Relaxed structures: Sn3Sb4

One point defect at a time was put into Sn3Sb4: Sn interstitial; Sb interstitial. The perfect cell has 28 atoms. Its lattice was held, and the atoms relaxed.

Sn3Sb4 (P-43m), relaxed in r2SCAN (our DFT code):
{"group": "P-43m", "cell": {"a": 6.263}, "sites": [["Sb", "4e", 0.2149, 0.2149, 0.7851], ["Sn", "3c", 0, 0.5, 0.5]]}

Sn3Sb4 (P-43m), relaxed in optB88-vdW (CP2K):
{"group": "P-43m", "cell": {"a": 6.372}, "sites": [["Sb", "4e", 0.2135, 0.2135, 0.7865], ["Sn", "3c", 0, 0.5, 0.5]]}

A neutral Sn interstitial in Sn3Sb4 (P-43m), 28-atom cell, relaxed in r2SCAN (our DFT code):
{"group": "I-43m", "cell": {"a": 12.525}, "sites": [["Sb", "8c", 0.1501, 0.1501, 0.1501], ["Sb", "24g", 0.1402, 0.353, 0.353], ["Sn", "2a", 0, 0, 0], ["Sn", "12d", 0, 0.25, 0.5], ["Sn", "12e", 0, 0, 0.2604]]}

A neutral Sn interstitial in Sn3Sb4 (P-43m), 28-atom cell, relaxed in PBEsol (our DFT code):
{"group": "I-43m", "cell": {"a": 12.331}, "sites": [["Sb", "8c", 0.156, 0.156, 0.156], ["Sb", "24g", 0.1448, 0.3501, 0.3501], ["Sn", "2a", 0, 0, 0], ["Sn", "12d", 0, 0.25, 0.5], ["Sn", "12e", 0, 0, 0.2571]]}

A neutral Sn interstitial in Sn3Sb4 (P-43m), 28-atom cell, relaxed in optB88-vdW (CP2K):
{"group": "I-43m", "cell": {"a": 12.744}, "sites": [["Sb", "8c", 0.1504, 0.1504, 0.1504], ["Sb", "24g", 0.1404, 0.3522, 0.3522], ["Sn", "2a", 0, 0, 0], ["Sn", "12d", 0, 0.25, 0.5], ["Sn", "12e", 0, 0, 0.262]]}

A neutral Sb interstitial in Sn3Sb4 (P-43m), 28-atom cell, relaxed in r2SCAN (our DFT code):
{"group": "I-43m", "cell": {"a": 12.525}, "sites": [["Sb", "2a", 0, 0, 0], ["Sb", "8c", 0.1582, 0.1582, 0.1582], ["Sb", "24g", 0.1402, 0.3529, 0.3529], ["Sn", "12d", 0, 0.25, 0.5], ["Sn", "12e", 0, 0, 0.2536]]}

A neutral Sb interstitial in Sn3Sb4 (P-43m), 28-atom cell, relaxed in PBEsol (our DFT code):
{"group": "I-43m", "cell": {"a": 12.331}, "sites": [["Sb", "2a", 0, 0, 0], ["Sb", "8c", 0.161, 0.161, 0.161], ["Sb", "24g", 0.145, 0.35, 0.35], ["Sn", "12d", 0, 0.25, 0.5], ["Sn", "12e", 0, 0, 0.2524]]}

A neutral Sb interstitial in Sn3Sb4 (P-43m), 28-atom cell, relaxed in optB88-vdW (CP2K):
{"group": "I-43m", "cell": {"a": 12.744}, "sites": [["Sb", "2a", 0, 0, 0], ["Sb", "8c", 0.1554, 0.1554, 0.1554], ["Sb", "24g", 0.1402, 0.3515, 0.3515], ["Sn", "12d", 0, 0.25, 0.5], ["Sn", "12e", 0, 0, 0.2581]]}
